Relaxed structures: Hf3S2SeTe3

One point defect at a time was put into Hf3S2SeTe3: Te vacancy; Se-on-Te antisite. The perfect cell has 27 atoms. Its lattice was held, and the atoms relaxed.

Hf3S2SeTe3 (P31m), relaxed in rVV10:
{"group": "P31m", "cell": {"a": 6.665, "c": 6.445}, "sites": [["Hf", "3c", 0, 0.6616, 0.9726], ["S", "2b", "1/3", "2/3", 0.769], ["Se", "1a", 0, 0, 0.7422], ["Te", "3c", 0, 0.3317, 0.2673]]}

Hf3S2SeTe3 (P31m), relaxed in r2SCAN+rVV10:
{"group": "P31m", "cell": {"a": 6.62, "c": 6.438}, "sites": [["Hf", "3c", 0, 0.6619, 0.9737], ["S", "2b", "1/3", "2/3", 0.7729], ["Se", "1a", 0, 0, 0.7476], ["Te", "3c", 0, 0.3316, 0.2618]]}

A neutral Te vacancy in Hf3S2SeTe3 (P31m), 27-atom cell, relaxed in r2SCAN+D3(BJ):
26
Lattice="6.614 0 6.439 -3.307 5.7279 6.439 -3.307 -5.7279 6.439" pbc="T T T"
Se -0.074 0 1.556
Te 1.161 -1.857 4.74
Te -2.197 0 4.676
Te 1.161 1.857 4.74
Te -2.299 -3.865 4.764
Te -2.299 3.865 4.764
Hf -1.116 -1.921 6.515
Hf -1.116 1.921 6.515
Hf 1.983 0 6.736
S 3.346 -1.83 7.804
S 3.346 1.83 7.804
S -0.007 -3.803 7.893
S -0.007 3.803 7.893
S -3.244 -1.808 7.985
S -3.244 1.808 7.985
Se -0.1 0 8.144
Te 1.108 -1.98 11.192
Te -2.199 0 11.189
Te 1.108 1.98 11.192
Hf -1.127 -1.926 13.043
Hf 2.249 0 12.962
Hf -1.127 1.926 13.043
Hf -4.363 0 13.055
Hf 2.316 -3.571 13.199
Hf 2.316 3.571 13.199
Se 0.009 0 14.497

A neutral Te vacancy in Hf3S2SeTe3 (P31m), 27-atom cell, relaxed in rVV10:
26
Lattice="6.665 0 6.4454 -3.3325 5.772 6.4454 -3.3325 -5.772 6.4454" pbc="T T T"
Se -0.07 0 1.6
Te -2.215 0 4.647
Te -2.321 -3.897 4.733
Te 1.176 -1.871 4.707
Te 1.176 1.871 4.707
Te -2.321 3.897 4.733
Hf -1.122 -1.94 6.518
Hf -1.122 1.94 6.518
Hf 2.012 0 6.744
S 3.369 -1.848 7.846
S 3.369 1.848 7.846
S -0.008 -3.831 7.925
S -0.008 3.831 7.925
S -3.269 -1.824 8.013
S -3.269 1.824 8.013
Se -0.095 0 8.18
Te 1.115 -1.999 11.167
Te -2.217 0 11.17
Te 1.115 1.999 11.167
Hf 2.261 0 12.975
Hf -1.138 -1.942 13.063
Hf -4.394 0 13.075
Hf -1.138 1.942 13.063
Hf 2.327 -3.604 13.216
Hf 2.327 3.604 13.216
Se 0.008 0 14.547

A neutral Te vacancy in Hf3S2SeTe3 (P31m), 27-atom cell, relaxed in r2SCAN+rVV10:
26
Lattice="6.62 0 6.4378 -3.31 5.7331 6.4378 -3.31 -5.7331 6.4378" pbc="T T T"
Se -0.073 0 1.558
Te 1.16 -1.86 4.738
Te -2.198 0 4.673
Te 1.16 1.86 4.738
Te -2.299 -3.867 4.762
Te -2.299 3.867 4.762
Hf -1.118 -1.92 6.514
Hf -1.118 1.92 6.514
Hf 1.99 0 6.733
S 3.348 -1.833 7.806
S 3.348 1.833 7.806
S -0.007 -3.807 7.894
S -0.007 3.807 7.894
S -3.25 -1.814 7.983
S -3.25 1.814 7.983
Se -0.094 0 8.141
Te 1.109 -1.98 11.19
Te -2.201 0 11.186
Te 1.109 1.98 11.19
Hf -1.13 -1.926 13.04
Hf 2.253 0 12.959
Hf -1.13 1.926 13.04
Hf -4.367 0 13.053
Hf 2.316 -3.578 13.196
Hf 2.316 3.578 13.196
Se 0.01 0 14.495

A neutral Se-on-Te antisite in Hf3S2SeTe3 (P31m), 27-atom cell, relaxed in r2SCAN+D3(BJ):
27
Lattice="6.614 0 6.439 -3.307 5.7279 6.439 -3.307 -5.7279 6.439" pbc="T T T"
Se 0.017 0 1.635
Te -2.229 -3.834 4.741
Te 1.112 -1.889 4.741
Te -2.197 0 4.743
Te 1.112 1.889 4.741
Te -2.229 3.834 4.741
Se 4.43 0 5.028
Hf -1.119 -1.936 6.595
Hf 2.273 0 6.586
Hf -1.119 1.936 6.595
S -0.002 -3.817 7.885
S -3.311 -1.918 7.883
S 3.299 -1.92 7.908
S -3.311 1.918 7.883
S 3.299 1.92 7.908
S -0.002 3.817 7.885
Se 0.012 0 8.042
Te 1.1 -1.916 11.183
Te -2.193 0 11.181
Te 1.1 1.916 11.183
Hf 2.173 -3.823 13.034
Hf -1.117 -1.939 13.037
Hf -4.38 0 13.034
Hf 2.231 0 13.041
Hf -1.117 1.939 13.037
Hf 2.173 3.823 13.034
Se -0.004 0 14.496

A neutral Se-on-Te antisite in Hf3S2SeTe3 (P31m), 27-atom cell, relaxed in rVV10:
27
Lattice="6.665 0 6.4454 -3.3325 5.772 6.4454 -3.3325 -5.772 6.4454" pbc="T T T"
Se 0.016 0 1.67
Te -2.244 -3.863 4.711
Te 1.121 -1.906 4.71
Te -2.215 0 4.713
Te 1.121 1.906 4.71
Te -2.244 3.863 4.711
Se 4.466 0 4.992
Hf -1.13 -1.952 6.609
Hf 2.293 0 6.593
Hf -1.13 1.952 6.609
S -0.003 -3.846 7.921
S -3.337 -1.933 7.917
S 3.326 -1.933 7.94
S -3.337 1.933 7.917
S 3.326 1.933 7.94
S -0.003 3.846 7.921
Se 0.013 0 8.083
Te 1.107 -1.93 11.16
Te -2.211 0 11.159
Te 1.107 1.93 11.16
Hf 2.189 -3.851 13.049
Hf 2.189 3.851 13.049
Hf -1.126 -1.957 13.06
Hf -4.411 0 13.056
Hf 2.249 0 13.063
Hf -1.126 1.957 13.06
Se -0.006 0 14.55

A neutral Se-on-Te antisite in Hf3S2SeTe3 (P31m), 27-atom cell, relaxed in r2SCAN+rVV10:
27
Lattice="6.62 0 6.4378 -3.31 5.7331 6.4378 -3.31 -5.7331 6.4378" pbc="T T T"
Se 0.018 0 1.634
Te -2.231 -3.838 4.74
Te 1.113 -1.891 4.739
Te -2.199 0 4.741
Te 1.113 1.891 4.739
Te -2.231 3.838 4.74
Se 4.434 0 5.027
Hf -1.12 -1.937 6.594
Hf 2.275 0 6.585
Hf -1.12 1.937 6.594
S -0.002 -3.821 7.884
S -3.314 -1.92 7.883
S 3.302 -1.922 7.907
S -3.314 1.92 7.883
S 3.302 1.922 7.907
S -0.002 3.821 7.884
Se 0.012 0 8.041
Te 1.101 -1.918 11.181
Te -2.195 0 11.178
Te 1.101 1.918 11.181
Hf 2.175 -3.826 13.032
Hf -1.118 -1.941 13.035
Hf -4.384 0 13.031
Hf 2.233 0 13.039
Hf -1.118 1.941 13.035
Hf 2.175 3.826 13.032
Se -0.004 0 14.494
